Relaxed structures: Bi2SSe2

In a sheet of Bi2SSe2, every Bi atom was replaced by Sc or La. Each began in the structure of Bi2SSe2, and the atoms and the in-plane lattice relaxed within its symmetry.

A sheet of Bi2SSe2, relaxed in PBE (Quantum ESPRESSO):
5
Lattice="4.13 0 0 -2.065 3.5767 0 0 0 19.8072" pbc="T T F"
Se 2.065 1.192 6.474
Bi 0 2.384 8.065
S 0 0 9.904
Bi 2.065 1.192 11.742
Se 0 2.384 13.333

A sheet of Sc2SSe2, relaxed in PBE (Quantum ESPRESSO):
5
Lattice="3.8076 0 0 -1.9038 3.2975 0 0 0 19.1863" pbc="T T F"
Se 1.904 1.099 6.53
Sc 0 2.198 7.927
S 0 0 9.593
Sc 1.904 1.099 11.26
Se 0 2.198 12.656

A sheet of La2SSe2, relaxed in PBE (Quantum ESPRESSO):
5
Lattice="4.4164 0 0 -2.2082 3.8247 0 0 0 19.8623" pbc="T T F"
Se 2.208 1.275 6.758
La 0 2.55 8.113
S 0 0 9.931
La 2.208 1.275 11.749
Se 0 2.55 13.104
